Relaxed structures: BaCaMg

In BaCaMg, one Mg atom in 12 was replaced by Zn or Pb. All runs used one cell of 36 atoms, in which the atoms and the lattice relaxed.

BaCaMg (C2/m), relaxed in r2SCAN:
{"group": "C2/m", "cell": {"a": 12.24, "b": 7.107, "c": 7.489, "beta": 127.67}, "sites": [["Ba", "4i", 0.1149, 0.5, 0.8646], ["Ca", "2a", 0, 0, 0], ["Ca", "2c", 0, 0, 0.5], ["Mg", "4f", 0.25, 0.25, 0.5]]}

BaCaMg (C2/m), relaxed in PBEsol:
{"group": "C2/m", "cell": {"a": 12.025, "b": 6.908, "c": 7.33, "beta": 127.55}, "sites": [["Ba", "4i", 0.1156, 0.5, 0.8653], ["Ca", "2a", 0, 0, 0], ["Ca", "2c", 0, 0, 0.5], ["Mg", "4f", 0.25, 0.25, 0.5]]}

BaCaMg (C2/m), relaxed in HSE06:
{"group": "C2/m", "cell": {"a": 12.299, "b": 7.15, "c": 7.532, "beta": 127.66}, "sites": [["Ba", "4i", 0.1142, 0.5, 0.8638], ["Ca", "2a", 0, 0, 0], ["Ca", "2c", 0, 0, 0.5], ["Mg", "4f", 0.25, 0.25, 0.5]]}

Zn substituting for Mg in BaCaMg (C2/m), 1 in 12, relaxed in r2SCAN:
36
Lattice="0.0774 7.4903 -9.5473 -0.0735 7.5063 9.5595 10.6256 3.7557 4.7026" pbc="T T T"
Ca 0.172 7.517 -9.346
Ca 3.5 7.532 -5.015
Ba 0.053 9.37 -3.824
Ba 7.1 9.4 -3.719
Mg 5.292 5.719 -2.459
Mg 1.797 5.622 -2.397
Mg 5.328 13.029 -2.433
Mg 8.801 13.097 -2.431
Ba 10.648 9.275 -1.154
Ba 3.543 9.373 -1.217
Ca 7.11 7.5 -0.045
Ca 7.134 11.217 0.017
Ca 0.095 3.713 0.221
Ba 3.573 5.725 1.063
Ba 3.588 13.009 1.055
Zn 1.759 1.877 2.377
Mg 8.928 9.281 2.368
Mg 1.761 9.375 2.383
Mg 5.281 9.354 2.352
Ba 7.12 5.6 3.628
Ba 7.083 13.162 3.666
Ca 3.422 3.727 4.552
Ca 10.619 11.257 4.672
Ca 10.62 15.01 4.667
Ca 3.526 7.497 4.802
Ca 3.528 11.249 4.797
Ba 7.063 9.344 5.803
Ba -0.022 9.378 5.984
Mg 8.866 13.152 7.117
Mg 1.722 5.63 7.157
Ba 10.559 9.497 8.413
Ba 3.468 9.38 8.591
Ca 7.035 7.508 9.508
Ca 7.013 11.29 9.452
Mg 5.346 9.41 11.9
Mg 8.818 9.477 11.902

Zn substituting for Mg in BaCaMg (C2/m), 1 in 12, relaxed in PBEsol:
36
Lattice="0.0667 7.3345 -9.4166 -0.0641 7.3402 9.4209 10.3099 3.6719 4.643" pbc="T T T"
Ca 0.163 7.358 -9.25
Ca 3.379 7.366 -4.904
Ba 0.043 9.174 -3.718
Ba 6.883 9.187 -3.682
Mg 1.741 5.503 -2.364
Mg 5.152 5.582 -2.423
Mg 5.172 12.764 -2.401
Mg 8.633 12.829 -2.377
Ba 3.445 9.177 -1.178
Ba 10.323 9.101 -1.139
Ca 6.896 7.339 -0.043
Ca 6.919 10.985 -0.011
Ca 0.103 3.639 0.176
Ba 3.471 12.761 1.047
Ba 3.469 5.576 1.054
Zn 1.708 1.835 2.344
Mg 8.64 9.095 2.337
Mg 1.709 9.173 2.346
Mg 5.146 9.162 2.326
Ba 6.909 5.49 3.597
Ba 6.863 12.864 3.589
Ca 3.319 3.648 4.522
Ca 10.307 11.011 4.62
Ca 10.302 14.683 4.618
Ca 3.426 7.334 4.718
Ca 3.421 11.006 4.715
Ba 6.865 9.153 5.746
Ba -0.028 9.168 5.871
Mg 8.582 12.856 7.009
Mg 1.676 5.505 7.054
Ba 10.257 9.256 8.288
Ba 3.375 9.172 8.411
Ca 6.809 11.032 9.346
Ca 6.831 7.341 9.376
Mg 5.095 9.189 11.713
Mg 8.556 9.253 11.737

Zn substituting for Mg in BaCaMg (C2/m), 1 in 12, relaxed in HSE06:
36
Lattice="0.0595 7.5328 -9.6273 -0.0571 7.5548 9.6444 10.6868 3.7789 4.7638" pbc="T T T"
Ca 0.133 7.555 -9.473
Ca 3.53 7.569 -4.999
Ba 0.036 9.423 -3.831
Ba 7.139 9.449 -3.743
Mg 5.326 5.742 -2.458
Mg 1.801 5.655 -2.412
Mg 5.353 13.115 -2.433
Mg 8.857 13.176 -2.436
Ba 3.562 9.427 -1.192
Ba 10.706 9.347 -1.14
Ca 7.145 7.545 -0.03
Ca 7.162 11.288 0.022
Ca 0.073 3.742 0.174
Ba 3.583 5.742 1.08
Ba 3.594 13.106 1.075
Zn 1.772 1.889 2.401
Mg 8.964 9.348 2.397
Mg 1.773 9.433 2.41
Mg 5.311 9.412 2.385
Ba 7.151 5.641 3.682
Ba 7.119 13.237 3.715
Ca 3.47 3.756 4.649
Ca 10.678 11.325 4.738
Ca 10.68 15.1 4.735
Ca 3.553 7.545 4.849
Ca 3.554 11.32 4.845
Ba 7.113 9.408 5.869
Ba -0.017 9.439 6.012
Mg 1.743 5.666 7.224
Mg 8.921 13.232 7.199
Ba 10.638 9.539 8.508
Ba 3.509 9.442 8.65
Ca 7.086 7.556 9.605
Ca 7.07 11.357 9.561
Mg 5.375 9.469 12.02
Mg 8.879 9.529 12.016

Pb substituting for Mg in BaCaMg (C2/m), 1 in 12, relaxed in r2SCAN:
36
Lattice="-0.0003 7.4106 -9.6078 -0.003 7.4143 9.6106 10.7487 3.7049 4.8045" pbc="T T T"
Ca 0.051 7.464 -9.494
Ba -0.001 5.587 -5.92
Ca 3.53 7.469 -4.914
Ba 0.033 9.269 -3.804
Ba 7.163 9.271 -3.702
Mg 1.791 5.559 -2.401
Mg 5.337 5.6 -2.413
Mg 5.329 12.932 -2.394
Mg 8.878 12.959 -2.404
Ba 3.596 9.28 -1.106
Ca 0.005 7.403 -0.012
Ca 7.165 7.411 0.001
Ca 0.003 11.131 -0.01
Ca 7.165 11.116 0.043
Ca 0.051 3.648 0.111
Ba 3.583 5.53 1.117
Ba 3.569 13.009 1.137
Pb 1.791 1.853 2.403
Mg 8.993 9.222 2.415
Mg 1.789 9.266 2.404
Mg 5.366 9.255 2.415
Ba 0.01 5.522 3.671
Ba 7.168 5.551 3.703
Ba 7.164 12.984 3.72
Ca 3.53 3.653 4.691
Ca 3.575 7.4 4.818
Ca 3.574 11.128 4.82
Ba 7.163 9.253 5.893
Mg 1.789 5.56 7.208
Mg 8.961 12.981 7.198
Ba 3.545 9.262 8.612
Ca 7.164 7.413 9.61
Ca 7.162 11.12 9.569
Ba 10.731 12.956 10.718
Mg 5.45 9.277 12.016
Mg 8.999 9.305 12.006

Pb substituting for Mg in BaCaMg (C2/m), 1 in 12, relaxed in PBEsol:
36
Lattice="0.0072 7.2585 -9.4817 -0.0111 7.2638 9.4858 10.4099 3.6293 4.7334" pbc="T T T"
Ca 0.055 7.306 -9.394
Ba 0.007 5.485 -5.852
Ca 3.425 7.312 -4.827
Ba 0.032 9.081 -3.719
Ba 6.947 9.083 -3.649
Mg 1.737 5.445 -2.371
Mg 5.181 5.482 -2.386
Mg 5.186 12.67 -2.374
Mg 8.658 12.698 -2.366
Ba 3.49 9.09 -1.093
Ca 0.004 7.251 -0.003
Ca 6.942 7.259 -0.004
Ca 0.003 10.906 0
Ca 6.943 10.893 0.033
Ca 0.049 3.577 0.085
Ba 3.466 5.404 1.11
Ba 3.454 12.755 1.128
Pb 1.733 1.816 2.37
Mg 8.702 9.037 2.377
Mg 1.731 9.077 2.372
Mg 5.2 9.069 2.382
Ba 0.009 5.398 3.616
Ba 6.936 5.436 3.64
Ba 6.936 12.721 3.66
Ca 3.418 3.583 4.652
Ca 3.46 7.247 4.744
Ca 3.458 10.902 4.747
Ba 6.937 9.061 5.817
Mg 1.728 5.447 7.113
Mg 8.672 12.714 7.095
Ba 3.431 9.072 8.463
Ca 6.929 10.89 9.444
Ca 6.933 7.262 9.479
Ba 10.383 12.692 10.57
Mg 5.214 9.085 11.843
Mg 8.686 9.113 11.851

Pb substituting for Mg in BaCaMg (C2/m), 1 in 12, relaxed in HSE06:
36
Lattice="-0.0042 7.4659 -9.6637 0.003 7.4693 9.6662 10.7923 3.7339 4.8379" pbc="T T T"
Ca 0.039 7.516 -9.554
Ca 3.55 7.52 -4.931
Ba 0.034 9.341 -3.83
Ba 7.19 9.339 -3.728
Mg 1.797 5.6 -2.414
Mg 5.371 5.642 -2.426
Mg 5.361 13.029 -2.408
Mg 8.94 13.061 -2.41
Ba 3.61 9.353 -1.102
Ba 10.788 9.362 -1.108
Ca 0.004 7.46 -0.016
Ca 7.193 7.467 0.004
Ca 0.002 11.21 -0.008
Ca 7.194 11.202 0.038
Ca 0.045 3.68 0.102
Ba 3.599 5.573 1.117
Ba 3.586 13.103 1.143
Pb 1.799 1.867 2.417
Mg 1.799 9.335 2.419
Mg 5.397 9.327 2.432
Mg 9.016 9.292 2.435
Ba 0.011 5.566 3.695
Ba 7.196 5.595 3.737
Ba 7.196 13.081 3.747
Ca 3.556 3.684 4.725
Ca 3.595 7.459 4.845
Ca 3.593 11.21 4.853
Ba 7.194 9.323 5.928
Mg 8.992 13.076 7.243
Mg 1.801 5.602 7.25
Ba 3.563 9.329 8.667
Ca 7.195 11.201 9.637
Ca 7.197 7.469 9.669
Ba 10.779 13.05 10.777
Mg 5.45 9.343 12.086
Mg 9.029 9.374 12.083
